Trigonal NaRhSe2 from first principles

NaRhSe2 was derived from AgRhSe2 (R3m) by replacing Ag by Na.

How was it computed?
HSE06: hybrid DFT (VASP), gave the structure
r2SCAN: meta-GGA DFT (VASP), relaxed for itself
PET-MAD-S 1.6+D3(BJ): machine-learned potential, relaxed for itself

Computing times, on virtual CPUs of a shared Intel Xeon server
Method | k-points | One run
HSE06 (VASP) | 4×4×4 | not given
r2SCAN (VASP) | 9×9×9 | not given
rSCAN (GPAW) | 9×9×9 | 8.8 min on 2 CPUs
TASK (VASP) | 9×9×9 | not given
HSEsol (VASP) | 5×5×5 | not given
PET-MAD-S 1.6+D3(BJ) | n/a | under 1 s on 1 CPU
PBEsol+DMFT (w2dynamics) | 10×10×10 | not given
One run is the wall time to compute the 4-atom cell from scratch, at fixed geometry with those k-points, plus any analysis of its bands, orbitals and charges, which differs between methods. Semilocal runs correct the energies, forces and stresses of HSE06 (VASP) for a coarse k-mesh, and a single run's time leaves them out. DMFT's k-points and times are for primitive cells, which can have fewer atoms, and one run covers its bands and all the iterations of its loop.

A machine-learned potential finds that this structure, once disturbed, distorts and gains at least 70 meV per atom. The HSE06 k-mesh is coarse, which can put its gap about 0.05 eV off.

Where are the atoms?
The crystal is trigonal (R3m). Its primitive cell in fractional coordinates:
a, b, c = 3.761, 3.761, 7.548 Å; α, β, γ = 104.43°, 104.43°, 60°
Se 0.5763 0.5763 0.729
Se 0.1282 0.1282 0.3845
Rh 0.8516 0.8516 0.5549
Na 0.9984 0.9984 0.9951

What is known of its stability?
At 0 K, PBEsol in the program Quantum ESPRESSO finds it unstable against strain, though PBEsol in the program VASP finds no imaginary vibration at the zone centre.

What does the calculation predict?
Property | HSE06 | r2SCAN | PET-MAD-S 1.6+D3(BJ)
Band gap (eV) | 1.57 | 0.93 | n/a
Formation energy (eV/atom) | −0.854 | −0.774 | −0.753
Volume per atom (Å³) | 22.14 | 22.32 | 21.83
Harmonic-mean electron mass (m_e) | n/a | 0.298 | n/a
Harmonic-mean hole mass (m_e) | n/a | 1.82 | n/a
Highest TO phonon at Γ (cm⁻¹) | n/a | n/a | 256

In HSE06 the gap is indirect. In VASP, PBEsol gives a harmonic-mean hole mass of 1.52 m_e (while in Quantum ESPRESSO it gives 1.67 m_e). LDA in the program GPAW disagrees on the band gap, giving 0.49 eV. All-electron LDA in the program FLEUR disagrees on the band gap, giving 0.50 eV. Dynamical mean-field theory (PBEsol+DMFT in w2dynamics; U = 4.5 eV and J = 0.67 eV on Rh d; a static U of 3 eV on Se p) describes the paramagnet at 600 K. Such results depend on U and J, and a gap is typically 0.6 eV off. The paramagnet is an insulator, whose states are 45% Rh d just below the gap and 44% just above. It has a gap of about 1.1 eV and no large unscreened d moment.